Computed properties of Li2TlGaS4 (I-4)

This crystal was modelled from AgInS2 (I-42d) by replacing 50% of the In by Tl in an ordered pattern, then replacing In by Ga, then replacing Ag by Li.

Method
r2SCAN: meta-GGA DFT (VASP), gave the structure
HSE06: hybrid DFT (VASP), at the r2SCAN geometry
PBEsol: plane-wave DFT (GPAW), relaxed for itself

Computing times, on virtual CPUs of a shared Intel Xeon server
Method | k-points | One run
r2SCAN (VASP) | 6×6×6 | not given
PBEsol (GPAW) | 6×6×6 | 1.9 min on 2 CPUs
M06-HF (VASP) | 3×3×3 | not given
HSE06 (VASP) | 3×3×3 | not given
One run is the wall time to compute the 8-atom cell from scratch, at fixed geometry with those k-points, plus any analysis of its bands, orbitals and charges, which differs between methods.

Spin-orbit coupling is left out of the properties listed below, though the crystal holds Tl. The formation energy's elemental references include the S8 molecule. Optical values are for the mean permittivity over polarisations, from direct transitions, broadened by 0.1 eV or more, and lack excitons, local fields and phonons. They have a k-mesh of their own (10×10×10), which can leave them a few per cent off. For HSE06 they come from the transitions of r2SCAN, all moved by the difference between the direct gaps, which can jump by a few tenths of an eV where that gap changes its k-point or its bands. The onset of absorption is not the band gap. In tests on known crystals, it was typically 23% too low in PBEsol and 8% too low in r2SCAN, but 9% too high with the hybrid HSE06. In tests on transparent crystals, the index at 589 nm was typically 11% too high in PBEsol and 6% too high in r2SCAN, and 3 or 4% off with the hybrid HSE06.

Structure
The crystal is tetragonal (I-4). Its primitive cell in fractional coordinates:
a, b, c = 6.764, 6.764, 6.764 Å; α, β, γ = 130.65°, 130.65°, 72.37°
S 0.6318 0.6113 0.4753
S 0.3887 0.864 0.0205
S 0.136 0.1565 0.5247
S 0.8435 0.3682 0.9795
Li 0.75 0.25 0.5
Li 0 0 0
Tl 0.25 0.75 0.5
Ga 0.5 0.5 0

Stability
At 0 K, the machine-learned potential MACE-MPA-0 finds no imaginary vibration in a supercell of 64 atoms.

Properties
Band gap (eV): r2SCAN gives 2.23, HSE06 gives 2.86, PBEsol gives 1.85
Formation energy (eV/atom): r2SCAN gives −0.992, PBEsol gives −0.847
Volume per atom (Å³): r2SCAN gives 21.76, PBEsol gives 21.74
Onset of strong absorption (10 per μm), in eV: r2SCAN gives 2.75, HSE06 gives 3.31, PBEsol gives 2.46
Reflectance at 589 nm (%): r2SCAN gives 21.6, HSE06 gives 17.8, PBEsol gives 25.5

In r2SCAN the gap is direct; the valence edge is mainly S p; the conduction edge is mainly S p and Tl s. M06-HF typically makes a semiconductor's gap 4.5 eV too wide. The hybrid M06-HF in the program VASP disagrees on the band gap, giving 7.39 eV.